Tetragonal YAgVO4 from first principles

The starting structure is that of NaPrTiO4 (P4/nmm), with Ti replaced by V, Na replaced by Ag, and Pr replaced by Y.

VASP relaxed the atoms and the lattice in PBE+U, with PBE PAW potentials (O, V_pv, Y_sv, Ag), a 520 eV cutoff, Gaussian smearing of 0.05 eV, U = 3.25 eV on V d and 6×6×2 k-points along the computed cell's own vectors. r2SCAN was run once at that geometry, with no U, from the same starting spins. The spins are collinear and spin–orbit coupling is left out, so no moment has an orbital part. An atom's moment is the part within a sphere round it, so the atoms' moments needn't add up to the cell's. In a test, a search of spin orders like the one below ended with antiparallel spins for three in four known antiferromagnets, and with parallel ones for seven in eight ferromagnets.

Computing times, on virtual CPUs of a shared server
Method | k-points | Work | Runs | Total CPU time
PBE+U (VASP) | 6×6×2 | 1 cell of 14 atoms, relaxed | 15 | 8.1 h
r2SCAN (VASP) | 6×6×2 | 1 cell of 14 atoms, fixed geometry | 1 | 26 min
A total includes any relaxation, mostly from another method's geometry, and further runs for band edges, spin states, other properties or references, whose cells and meshes can differ.

A machine-learned potential finds that the relaxed structure, once disturbed, distorts and gains about 24 meV per atom or more. The atoms moved far, or the cell changed much in shape, as it relaxed. So its bonds may not be those of the starting structure. In a metal, r2SCAN tends to overstate moments. The PBE+U formation energy is against the pure elements, each relaxed by the same method but with no U on V. It includes the fitted corrections of Wang et al. (2021) that the Materials Project uses: −0.687 eV for each O and −1.700 eV for each V. In a test on known compounds, such values lay typically 0.05 eV per atom from measured enthalpies, and over 0.18 in one case of ten. It doesn't show whether the crystal is stable against other compounds.

Property | Method and value
Net spin moment of the 14-atom cell | PBE+U gives 0.55 μB, r2SCAN gives 0.54 μB
Formation energy | PBE+U gives −2.515 eV/atom
Volume | PBE+U gives 14.36 Å³ per atom

In PBE+U the state given has parallel spins, and no gap or one of under 0.1 eV. Its spins started with sizes of 3 μB on V. The crystal was first relaxed from a start with parallel spins, and two other patterns of signs were then tried at that geometry. The first state is the one given. The nearest other had antiparallel spins that cancel, and lay within 1 meV per atom of V of it, above or below. So small a difference leaves the true order open. The relaxation kept the symmetry of the atoms and their starting spins. Any distortions of under 0.02 Å were then averaged out.

The crystal is tetragonal, P4/nmm (No. 129, origin choice 1), with a = 3.577 Å, c = 15.711 Å. These and the sites are of the conventional cell, and the computed one has 14 atoms.

Element | Site | Position | Spin moment in PBE+U (μB) | Spin moment in r2SCAN (μB)
O | 4f | 0, 0, 0.1896 | −0.02 | −0.01
O | 2c | 1/2, 0, 0.0537 | 0.00 | 0.00
O | 2c | 1/2, 0, 0.3328 | −0.04 | −0.04
V | 2c | 1/2, 0, 0.2285 | 0.33 | 0.29
Y | 2c | 0, 1/2, 0.0873 | 0.00 | 0.00
Ag | 2c | 0, 1/2, 0.4594 | 0.01 | 0.01